Relaxed structures: Al3PAs2

Films of Al3PAs2 with (100) faces were cut to different thicknesses. Each has the bulk's composition, and bare surfaces. Indices refer to the conventional cell of the ordered crystal (I-4m2). On the cubic axes of the simpler crystal in which P and As aren't told apart, (100) is of the type {110}. The in-plane lattice was held at the bulk's, and all atoms relaxed.

The (100) surface of Al3PAs2 (I-4m2), 3.9 Å film, relaxed in LDA (VASP) (doubtful):
12
Lattice="16.7026 0 0 0 3.946 0 0 0 14.973" pbc="T T F"
As 1.126 0 6.232
As 6.748 0 6.168
P 12.298 0 6.478
Al 5.798 1.973 7.167
Al 0.213 1.973 7.267
Al 11.398 1.973 7.336
Al 3.046 0 7.637
Al 8.565 0 7.706
Al 14.149 0 7.806
P 3.947 1.973 8.495
As 9.477 1.973 8.741
As 15.1 1.973 8.805

The (100) surface of Al3PAs2 (I-4m2), 5.9 Å film, relaxed in LDA (VASP):
18
Lattice="16.7026 0 0 0 3.946 0 0 0 16.946" pbc="T T F"
As 1.478 0 6.255
As 6.929 0 6.255
P 12.522 0 6.369
Al 0.249 1.973 6.87
Al 5.713 1.973 6.897
Al 11.389 1.973 6.886
Al 2.598 0 8.473
Al 8.05 0 8.473
Al 13.636 0 8.473
P 3.966 1.973 8.473
As 9.529 1.973 8.473
As 15.109 1.973 8.473
Al 5.713 1.973 10.049
Al 0.249 1.973 10.076
Al 11.389 1.973 10.06
P 12.522 0 10.577
As 1.478 0 10.691
As 6.929 0 10.691

The (100) surface of Al3PAs2 (I-4m2), 7.9 Å film, relaxed in LDA (VASP):
24
Lattice="16.7026 0 0 0 3.946 0 0 0 18.9191" pbc="T T F"
As 6.83 0 6.239
As 1.548 0 6.297
P 12.546 0 6.297
Al 11.466 1.973 6.918
Al 0.369 1.973 7.011
Al 5.721 1.973 7.062
Al 8.149 0 8.295
Al 13.749 0 8.306
As 9.593 1.973 8.432
Al 2.689 0 8.459
As 15.183 1.973 8.508
P 4.021 1.973 8.648
P 12.372 0 10.271
As 6.832 0 10.411
As 1.241 0 10.487
Al 11.041 1.973 10.46
Al 5.397 1.973 10.613
Al 16.5 1.973 10.624
Al 8.72 0 11.908
Al 14.072 0 11.857
Al 3.115 0 12.001
P 4.195 1.973 12.622
As 9.9 1.973 12.622
As 15.182 1.973 12.68

The (100) surface of Al3PAs2 (I-4m2), 9.9 Å film, relaxed in LDA (VASP):
30
Lattice="16.7026 0 0 0 3.946 0 0 0 20.8921" pbc="T T F"
As 1.513 0 6.248
As 6.963 0 6.256
P 12.579 0 6.39
Al 0.337 1.973 6.949
Al 5.815 1.973 7.008
Al 11.489 1.973 6.957
Al 2.707 0 8.387
Al 8.186 0 8.379
Al 13.737 0 8.434
P 4.033 1.973 8.502
As 9.62 1.973 8.465
As 15.17 1.973 8.466
As 1.355 0 10.446
As 6.843 0 10.446
P 12.442 0 10.446
Al 5.387 1.973 10.446
Al 11.08 1.973 10.446
Al 16.61 1.973 10.446
P 4.033 1.973 12.39
As 9.62 1.973 12.428
As 15.17 1.973 12.426
Al 2.707 0 12.505
Al 8.186 0 12.513
Al 13.737 0 12.458
Al 0.337 1.973 13.943
Al 5.815 1.973 13.885
Al 11.489 1.973 13.935
P 12.579 0 14.502
As 1.513 0 14.644
As 6.963 0 14.636
